Relaxed structures: MgAl2O4

In MgAl2O4, one Mg atom in 6 was replaced by Mo, Te or Pb. All runs used one cell of 42 atoms, in which the atoms and the lattice relaxed.

Mo substituting for Mg in MgAl2O4 (Cmcm), 1 in 6, spin-polarized, relaxed in HSE06:
42
Lattice="4.1927 4.61 0.0003 -4.1927 4.61 0.0003 0 0.0006 9.4408" pbc="T T T"
Al 0.016 3.38 0.617
Al 2.789 3.38 0.617
Al -2.79 3.336 0.699
O 1.402 2.134 0.995
O -1.33 2.166 0.965
O -0.058 6.776 0.965
Mg 0.024 1.037 2.265
O -0.057 4.086 2.338
O 2.861 4.086 2.338
Mg -1.412 5.647 2.265
O -2.79 4.174 2.351
Mo 1.402 5.558 2.545
O -1.363 2.148 3.71
O 1.402 2.131 3.681
O -0.026 6.758 3.71
Al -2.79 3.4 4.034
Al 0.004 3.351 4.056
Al 2.8 3.351 4.056
O -1.388 4.606 4.725
O 0 9.216 4.725
O 1.402 4.548 4.86
Al -2.79 5.852 5.407
Al -0.004 5.85 5.436
Al 2.808 5.85 5.436
O 1.402 7.089 5.745
O 0.004 2.47 5.756
O -1.392 7.08 5.756
Mg -1.392 3.596 7.081
Mg 1.402 3.615 7.056
O -2.79 5.046 7.063
O -0.008 5.065 7.086
O 2.813 5.065 7.086
Mg 0.004 8.206 7.081
O 0.017 2.493 8.355
O -1.405 7.103 8.355
O 1.402 7.1 8.395
Al -2.79 5.853 8.716
Al -0.003 5.868 8.734
Al 2.808 5.868 8.734
O 0.004 0.02 9.426
O -1.392 4.63 9.427
O 1.402 4.591 9.377

Mo substituting for Mg in MgAl2O4 (Cmcm), 1 in 6, spin-polarized, relaxed in PBEsol:
42
Lattice="4.2065 4.6242 0.0016 -4.2065 4.6242 0.0016 0 0.0033 9.4652" pbc="T T T"
Al 0.018 3.394 0.614
Al 2.796 3.394 0.614
Al -2.8 3.339 0.714
O 1.407 2.14 0.999
O -1.332 2.168 0.976
O -0.061 6.792 0.978
Mg 0.02 1.049 2.269
O -0.049 4.107 2.34
O 2.863 4.107 2.34
Mg -1.413 5.673 2.27
O -2.8 4.195 2.359
Mo 1.407 5.568 2.58
O -1.368 2.149 3.71
O 1.407 2.138 3.686
O -0.025 6.773 3.711
Al -2.8 3.411 4.038
Al 0.006 3.369 4.066
Al 2.807 3.369 4.066
O -1.391 4.62 4.733
O -0.002 9.245 4.735
O 1.407 4.556 4.903
Al -2.8 5.87 5.421
Al -0.003 5.867 5.453
Al 2.816 5.867 5.453
O 0 2.481 5.77
O -1.393 7.105 5.772
O 1.407 7.117 5.76
Mg -1.397 3.605 7.1
Mg 1.407 3.628 7.075
O -2.8 5.061 7.08
O -0.011 5.082 7.108
O 2.825 5.082 7.108
Mg 0.004 8.229 7.102
O 0.016 2.506 8.372
O -1.409 7.13 8.374
O 1.407 7.129 8.42
Al -2.8 5.869 8.739
Al -0.003 5.888 8.76
Al 2.817 5.888 8.76
O 1.407 4.608 9.397
O 0.004 0.022 9.452
O -1.397 4.646 9.454

Mo substituting for Mg in MgAl2O4 (Cmcm), 1 in 6, spin-polarized, relaxed in r2SCAN:
42
Lattice="4.1983 4.6166 0.0007 -4.1983 4.6166 0.0007 0 0.0014 9.4547" pbc="T T T"
Al 0.016 3.385 0.618
Al 2.792 3.385 0.618
Al -2.794 3.342 0.703
O 1.404 2.137 0.998
O -1.331 2.17 0.967
O -0.059 6.787 0.968
Mg 0.024 1.044 2.273
O -0.059 4.091 2.34
O 2.867 4.091 2.34
Mg -1.414 5.661 2.274
O -2.794 4.182 2.355
Mo 1.404 5.567 2.542
O 1.404 2.135 3.686
O -1.362 2.154 3.716
O -0.028 6.77 3.717
Al -2.794 3.405 4.037
Al 0.005 3.359 4.063
Al 2.803 3.359 4.063
O -1.39 4.614 4.732
O 0 9.23 4.732
O 1.404 4.555 4.87
Al -2.794 5.859 5.417
Al -0.004 5.859 5.446
Al 2.812 5.859 5.446
O 0.004 2.474 5.766
O -1.394 7.091 5.767
O 1.404 7.1 5.754
Mg -1.394 3.598 7.092
Mg 1.404 3.618 7.065
O -2.794 5.052 7.074
O -0.008 5.072 7.097
O 2.817 5.072 7.097
Mg 0.003 8.215 7.093
O 0.017 2.497 8.366
O -1.407 7.113 8.367
O 1.404 7.11 8.408
Al -2.794 5.861 8.728
Al -0.003 5.876 8.746
Al 2.812 5.876 8.746
O 0.004 0.02 9.439
O -1.394 4.637 9.44
O 1.404 4.598 9.39

Mo substituting for Mg in MgAl2O4 (Cmcm), 1 in 6, spin-polarized, relaxed in r2SCAN+rVV10:
42
Lattice="4.1907 4.6079 0.0009 -4.1907 4.6079 0.0009 0 0.0019 9.4341" pbc="T T T"
Al 0.015 3.379 0.617
Al 2.788 3.379 0.617
Al -2.789 3.338 0.701
O 1.402 2.132 0.998
O -1.329 2.163 0.968
O -0.059 6.771 0.969
Mg 0.025 1.046 2.274
O -0.061 4.083 2.335
O 2.864 4.083 2.335
Mg -1.412 5.654 2.275
O -2.789 4.175 2.35
Mo 1.402 5.558 2.531
O -1.357 2.149 3.706
O 1.402 2.13 3.676
O -0.03 6.757 3.707
Al -2.789 3.398 4.028
Al 0.006 3.356 4.055
Al 2.798 3.356 4.055
O -1.387 4.607 4.72
O 0 9.215 4.721
O 1.402 4.547 4.859
Al -2.789 5.848 5.406
Al -0.004 5.848 5.433
Al 2.807 5.848 5.433
O 1.402 7.089 5.743
O 0.004 2.472 5.756
O -1.392 7.08 5.757
Mg 1.402 3.608 7.05
Mg -1.391 3.589 7.077
O -2.789 5.042 7.059
O -0.008 5.062 7.081
O 2.811 5.062 7.081
Mg 0.004 8.197 7.078
O 0.016 2.493 8.347
O -1.404 7.101 8.348
O 1.402 7.098 8.388
Al -2.789 5.849 8.71
Al -0.003 5.864 8.727
Al 2.806 5.864 8.727
O 0.004 0.019 9.418
O -1.392 4.627 9.419
O 1.402 4.59 9.37

Te substituting for Mg in MgAl2O4 (Cmcm), 1 in 6, relaxed in HSE06:
42
Lattice="4.2035 4.5995 -0.01 -4.2035 4.5995 -0.01 0 -0.0207 9.6998" pbc="T T T"
Al -0.007 3.348 0.556
Al 2.798 3.348 0.556
Al -2.808 3.389 0.714
O -1.366 2.171 0.977
O 1.396 2.194 1.026
O -0.046 6.77 0.967
Te 1.396 5.282 2.159
O -2.808 4.186 2.431
Mg 0.034 1.108 2.605
O -0.136 4.053 2.562
O 2.928 4.053 2.562
Mg -1.446 5.708 2.595
O 1.396 2.148 3.865
O -1.303 2.179 3.922
O -0.109 6.778 3.912
Al -2.808 3.293 4.092
Al -0.002 3.375 4.328
Al 2.793 3.375 4.328
O 0.006 0.025 4.898
O -1.418 4.625 4.888
O 1.396 4.578 4.921
Al -2.808 5.808 5.623
Al -0.022 5.866 5.571
Al 2.813 5.866 5.571
O 1.396 7.079 5.899
O 0.025 2.487 5.992
O -1.437 7.087 5.982
Mg -1.412 3.57 7.25
O -0.054 5.06 7.2
O 2.846 5.06 7.2
Mg 0 8.169 7.24
Mg 1.396 3.631 7.292
O -2.808 5.01 7.293
O -0.014 2.413 8.603
O -1.398 7.012 8.593
O 1.396 7.076 8.606
Al 0.009 5.815 8.878
Al 2.783 5.815 8.878
Al -2.808 5.808 8.953
O 1.396 4.486 9.196
O -1.386 4.575 9.679
O 4.178 4.575 9.679

Te substituting for Mg in MgAl2O4 (Cmcm), 1 in 6, relaxed in PBEsol:
42
Lattice="4.2235 4.6179 -0.0132 -4.2235 4.6179 -0.0132 0 -0.0274 9.6859" pbc="T T T"
Al -0.003 3.372 0.587
Al 2.808 3.372 0.587
Al -2.821 3.408 0.701
O -1.377 2.167 0.984
O 1.402 2.186 1.041
O -0.042 6.785 0.971
Te 1.402 5.332 2.154
O -2.821 4.194 2.419
O -0.152 4.053 2.53
O 2.957 4.053 2.53
Mg 0.036 1.104 2.58
Mg -1.455 5.722 2.567
O -1.309 2.178 3.903
O 1.402 2.151 3.851
O -0.11 6.796 3.89
Al -2.821 3.308 4.084
Al -0.001 3.385 4.308
Al 2.806 3.385 4.308
O 0.007 0.02 4.881
O -1.426 4.638 4.867
O 1.402 4.593 4.904
Al -2.821 5.829 5.608
Al -0.023 5.887 5.557
Al 2.827 5.887 5.557
O 1.402 7.108 5.885
O 0.024 2.497 5.984
O -1.443 7.115 5.971
O -0.055 5.075 7.187
O 2.859 5.075 7.187
Mg -0.001 8.198 7.237
Mg -1.418 3.58 7.25
Mg 1.402 3.637 7.276
O -2.821 5.028 7.281
O -0.016 2.425 8.599
O -1.403 7.043 8.586
O 1.402 7.104 8.591
Al -2.821 5.835 8.944
Al 0.006 5.83 8.869
Al 2.798 5.83 8.869
O 1.402 4.494 9.183
O -1.397 4.587 9.666
O 4.202 4.587 9.666

Te substituting for Mg in MgAl2O4 (Cmcm), 1 in 6, relaxed in r2SCAN:
42
Lattice="4.2085 4.6065 -0.0107 -4.2085 4.6065 -0.0107 0 -0.0222 9.7155" pbc="T T T"
Al -0.006 3.356 0.563
Al 2.8 3.356 0.563
Al -2.811 3.397 0.715
O -1.369 2.174 0.977
O 1.397 2.193 1.031
O -0.045 6.78 0.966
Te 1.397 5.287 2.163
O -2.811 4.193 2.434
Mg 0.033 1.116 2.599
O -0.148 4.051 2.563
O 2.943 4.051 2.563
Mg -1.447 5.723 2.589
O -1.306 2.183 3.93
O 1.397 2.153 3.87
O -0.108 6.789 3.919
Al -2.811 3.303 4.099
Al -0.002 3.379 4.334
Al 2.797 3.379 4.334
O 0.007 0.024 4.907
O -1.42 4.631 4.896
O 1.397 4.583 4.932
Al -2.811 5.816 5.633
Al -0.021 5.874 5.581
Al 2.816 5.874 5.581
O 1.397 7.088 5.911
O 0.024 2.489 6.003
O -1.438 7.096 5.992
O -0.055 5.065 7.21
O 2.85 5.065 7.21
Mg -1.414 3.571 7.262
Mg 1.397 3.631 7.305
O -2.811 5.016 7.304
Mg 0.001 8.178 7.251
O -0.013 2.417 8.618
O -1.401 7.023 8.608
O 1.397 7.087 8.616
Al 0.008 5.822 8.888
Al 2.786 5.822 8.888
Al -2.811 5.815 8.966
O 1.397 4.495 9.207
O -1.388 4.581 9.694
O 4.183 4.581 9.694

Te substituting for Mg in MgAl2O4 (Cmcm), 1 in 6, relaxed in r2SCAN+rVV10:
42
Lattice="4.2017 4.598 -0.0115 -4.2017 4.598 -0.0115 0 -0.0239 9.6838" pbc="T T T"
Al -0.004 3.355 0.569
Al 2.795 3.355 0.569
Al -2.807 3.392 0.711
O -1.365 2.166 0.978
O 1.395 2.185 1.034
O -0.046 6.764 0.967
Te 1.395 5.284 2.159
O -2.807 4.184 2.423
O -0.152 4.039 2.547
O 2.942 4.039 2.547
Mg 0.035 1.117 2.578
Mg -1.446 5.715 2.566
O 1.395 2.147 3.853
O -1.304 2.175 3.912
O -0.108 6.773 3.901
Al -2.807 3.299 4.085
Al -0.003 3.372 4.317
Al 2.793 3.372 4.317
O 0.007 0.021 4.889
O -1.418 4.619 4.878
O 1.395 4.573 4.913
Al -2.807 5.803 5.612
Al -0.021 5.861 5.56
Al 2.811 5.861 5.56
O 1.395 7.076 5.892
O 0.024 2.484 5.984
O -1.436 7.082 5.973
Mg -1.412 3.561 7.24
O -0.055 5.054 7.186
O 2.845 5.054 7.186
Mg 0 8.159 7.229
Mg 1.395 3.619 7.28
O -2.807 5.006 7.28
O -0.013 2.414 8.591
O -1.398 7.013 8.579
O 1.395 7.075 8.589
Al -2.807 5.805 8.938
Al 0.007 5.809 8.86
Al 2.783 5.809 8.86
O 1.395 4.484 9.179
O -1.387 4.573 9.664
O 4.177 4.573 9.664

Pb substituting for Mg in MgAl2O4 (Cmcm), 1 in 6, relaxed in HSE06:
{"group": "Amm2", "cell": {"a": 9.516, "b": 8.469, "c": 9.275}, "sites": [["Al", "4c", 0.1824, 0, 0.7013], ["Al", "4c", 0.326, 0, 0.9693], ["Al", "8f", 0.1832, 0.1658, 0.1968], ["Al", "8f", 0.328, 0.1693, 0.4712], ["Mg", "2b", 0.5, 0, 0.2234], ["Mg", "4d", 0, 0.1607, 0.9425], ["Mg", "4e", 0.5, 0.1667, 0.7261], ["O", "2a", 0, 0, 0.7818], ["O", "2b", 0.5, 0, 0.8815], ["O", "4c", 0.1433, 0, 0.0627], ["O", "4c", 0.2526, 0, 0.3304], ["O", "4c", 0.3627, 0, 0.6029], ["O", "4d", 0, 0.1851, 0.2648], ["O", "4e", 0.5, 0.1665, 0.3827], ["O", "8f", 0.1556, 0.1744, 0.5693], ["O", "8f", 0.2539, 0.166, 0.8351], ["O", "8f", 0.3646, 0.1632, 0.104], ["Pb", "2a", 0, 0, 0.4422]]}

Pb substituting for Mg in MgAl2O4 (Cmcm), 1 in 6, relaxed in PBEsol:
{"group": "Amm2", "cell": {"a": 9.535, "b": 8.5, "c": 9.307}, "sites": [["Al", "4c", 0.1817, 0, 0.7012], ["Al", "4c", 0.3259, 0, 0.9692], ["Al", "8f", 0.1832, 0.1658, 0.1972], ["Al", "8f", 0.3279, 0.1691, 0.471], ["Mg", "2b", 0.5, 0, 0.2232], ["Mg", "4d", 0, 0.1613, 0.9433], ["Mg", "4e", 0.5, "1/6", 0.7257], ["O", "2a", 0, 0, 0.7821], ["O", "2b", 0.5, 0, 0.8814], ["O", "4c", 0.143, 0, 0.0626], ["O", "4c", 0.2531, 0, 0.3306], ["O", "4c", 0.3628, 0, 0.6033], ["O", "4d", 0, 0.1859, 0.2646], ["O", "4e", 0.5, 0.1665, 0.3825], ["O", "8f", 0.1549, 0.1745, 0.5687], ["O", "8f", 0.2537, 0.1661, 0.835], ["O", "8f", 0.3648, 0.1633, 0.1044], ["Pb", "2a", 0, 0, 0.4419]]}

Pb substituting for Mg in MgAl2O4 (Cmcm), 1 in 6, relaxed in r2SCAN:
{"group": "Amm2", "cell": {"a": 9.53, "b": 8.478, "c": 9.288}, "sites": [["Al", "4c", 0.1822, 0, 0.7015], ["Al", "4c", 0.3262, 0, 0.9693], ["Al", "8f", 0.1831, 0.1658, 0.1969], ["Al", "8f", 0.3281, 0.1692, 0.471], ["Mg", "2b", 0.5, 0, 0.2232], ["Mg", "4d", 0, 0.1609, 0.943], ["Mg", "4e", 0.5, 0.1667, 0.7257], ["O", "2a", 0, 0, 0.7819], ["O", "2b", 0.5, 0, 0.8814], ["O", "4c", 0.1433, 0, 0.0628], ["O", "4c", 0.2529, 0, 0.3304], ["O", "4c", 0.3628, 0, 0.6029], ["O", "4d", 0, 0.1853, 0.2646], ["O", "4e", 0.5, 0.1665, 0.3826], ["O", "8f", 0.1556, 0.1744, 0.5693], ["O", "8f", 0.2539, 0.166, 0.8351], ["O", "8f", 0.3647, 0.1632, 0.104], ["Pb", "2a", 0, 0, 0.4426]]}

Pb substituting for Mg in MgAl2O4 (Cmcm), 1 in 6, relaxed in r2SCAN+rVV10:
{"group": "Amm2", "cell": {"a": 9.51, "b": 8.462, "c": 9.27}, "sites": [["Al", "4c", 0.182, 0, 0.7016], ["Al", "4c", 0.3261, 0, 0.9692], ["Al", "8f", 0.1831, 0.1658, 0.1971], ["Al", "8f", 0.3281, 0.1692, 0.4709], ["Mg", "2b", 0.5, 0, 0.2229], ["Mg", "4d", 0, 0.1611, 0.9437], ["Mg", "4e", 0.5, 0.1667, 0.7253], ["O", "2a", 0, 0, 0.7821], ["O", "2b", 0.5, 0, 0.8812], ["O", "4c", 0.1431, 0, 0.0628], ["O", "4c", 0.2531, 0, 0.3305], ["O", "4c", 0.3629, 0, 0.6031], ["O", "4d", 0, 0.1856, 0.2645], ["O", "4e", 0.5, 0.1665, 0.3824], ["O", "8f", 0.1553, 0.1746, 0.5691], ["O", "8f", 0.2538, 0.1661, 0.8351], ["O", "8f", 0.3648, 0.1632, 0.1041], ["Pb", "2a", 0, 0, 0.4425]]}
